Crystal record: SrAu4Sn (F-43m)

SrAu4Sn was derived from CaAu4Sn (F-43m) by replacing Ca by Sr.

VASP relaxed the cell in r2SCAN, with PBE PAW potentials (Sr_sv, Sn_d, Au), a 520 eV cutoff, Gaussian smearing of 0.1 eV. That geometry also served for RPA@r2SCAN (VASP). A copy was also relaxed with PBEsol (VASP) and the machine-learned potential PET-OMat-S.

Computing times, on virtual CPUs of a shared AMD EPYC server
Method | k-points | One run
r2SCAN (VASP) | 9×9×9 | not given
r2SCAN (GPAW) | 9×9×9 | 2.4 min on 4 CPUs
PBEsol (VASP) | 9×9×9 | not given
MS0 (VASP) | 9×9×9 | not given
HSE06 (VASP) | 8×8×8 | not given
RPA@r2SCAN (VASP) | n/a | not given
PET-OMat-S | n/a | under 1 s on 1 CPU
One run is the wall time to compute the 6-atom cell from scratch, at fixed geometry with those k-points, plus any analysis of its bands, orbitals and charges, which differs between methods. HSE06 (VASP) takes its exact exchange from every second k-point along each axis. The RPA's time for a cell covers about twenty starts of its program, on the primitive cell and several k-meshes, which count as one run.

The RPA's numerical error is about 5 meV per atom in a crystal with a clear gap and 15 in one without, or at times three times that, so it doesn't resolve smaller differences.

The crystal is cubic (F-43m). Its primitive cell in extended XYZ format, in Å:
6
Lattice="0 4.0106 4.0106 4.0106 0 4.0106 4.0106 4.0106 0" pbc="T T T"
Sr 0 0 0
Sn 6.016 6.016 6.016
Au 5.012 3.009 5.012
Au 5.012 5.012 3.009
Au 3.009 3.009 3.009
Au 3.009 5.012 5.012

Formation energy (eV/atom): r2SCAN gives −0.410, PBEsol gives −0.418, RPA@r2SCAN gives −0.400, PET-OMat-S gives −0.439
Volume per atom (Å³): r2SCAN gives 21.50, PBEsol gives 20.81, PET-OMat-S gives 22.19
Bulk modulus (GPa): PET-OMat-S gives 77

It has no band gap in r2SCAN. It has none in HSE06 either.

At 0 K, PET-OMat-S finds no imaginary vibration in a supercell of 48 atoms.